Relaxed structures: HfTiN

In HfTiN, every Ti atom was replaced by Cr, Zr or W. Each began in the structure of HfTiN, and the atoms and the lattice relaxed within its symmetry.

HfCrN (Cmmm), spin-polarized, relaxed in PBE (VASP):
{"group": "Cmmm", "cell": {"a": 6.457, "b": 7.708, "c": 3.017}, "sites": [["Cr", "4h", 0.1942, 0, 0.5], ["Hf", "4i", 0, 0.2881, 0], ["N", "2a", 0, 0, 0], ["N", "2c", 0, 0.5, 0.5]]}
